Relaxed structures: NbN

In NbN, one Nb atom in 18 was replaced by V, Ta or Bi. All runs used one cell of 36 atoms, in which the atoms and the lattice relaxed.

V substituting for Nb in NbN (P63/mmc), 1 in 18, relaxed in PBE:
{"group": "R3m", "cell": {"a": 8.926, "c": 16.63}, "sites": [["N", "9b", 0.109, 0.2179, 0.721], ["N", "9b", 0.1092, 0.2184, 0.5569], ["N", "9b", 0.1104, 0.5552, 0.722], ["N", "9b", 0.1108, 0.5554, 0.5554], ["N", "9b", 0.1111, 0.5555, 0.889], ["N", "9b", 0.1111, 0.5555, 0.0557], ["Nb", "3a", 0, 0, 0.3057], ["Nb", "3a", 0, 0, 0.9721], ["Nb", "9b", 0.2219, 0.1109, 0.4729], ["Nb", "9b", 0.2219, 0.4439, 0.8052], ["Nb", "9b", 0.2221, 0.1111, 0.8052], ["Nb", "18c", 0.0006, 0.3314, 0.6389], ["V", "3a", 0, 0, 0.639]]}

Ta substituting for Nb in NbN (P63/mmc), 1 in 18, relaxed in PBE:
{"group": "R3m", "cell": {"a": 8.952, "c": 16.7}, "sites": [["N", "9b", 0.1101, 0.2202, 0.5559], ["N", "9b", 0.1102, 0.2203, 0.722], ["N", "9b", 0.111, 0.2221, 0.222], ["N", "9b", 0.111, 0.2221, 0.0555], ["N", "9b", 0.1111, 0.5555, 0.5556], ["N", "9b", 0.1111, 0.2222, 0.3889], ["Nb", "3a", 0, 0, 0.3055], ["Nb", "3a", 0, 0, 0.9722], ["Nb", "9b", 0.2221, 0.4441, 0.4726], ["Nb", "9b", 0.2221, 0.4442, 0.8054], ["Nb", "9b", 0.2221, 0.4442, 0.1386], ["Nb", "18c", 0.0005, 0.3338, 0.9722], ["Ta", "3a", 0, 0, 0.639]]}

Bi substituting for Nb in NbN (P63/mmc), 1 in 18, relaxed in PBE:
{"group": "R3m", "cell": {"a": 9.03, "c": 16.845}, "sites": [["Bi", "3a", 0, 0, 0.6383], ["N", "9b", 0.0886, 0.5443, 0.3941], ["N", "9b", 0.0911, 0.5455, 0.2156], ["N", "9b", 0.1097, 0.5549, 0.8902], ["N", "9b", 0.1102, 0.2205, 0.889], ["N", "9b", 0.1104, 0.2208, 0.056], ["N", "9b", 0.1109, 0.2219, 0.3886], ["Nb", "3a", 0, 0, 0.306], ["Nb", "3a", 0, 0, 0.9727], ["Nb", "9b", 0.2186, 0.1093, 0.1415], ["Nb", "9b", 0.2212, 0.1106, 0.8028], ["Nb", "9b", 0.2215, 0.4431, 0.1386], ["Nb", "18c", 0.0004, 0.3372, 0.639]]}
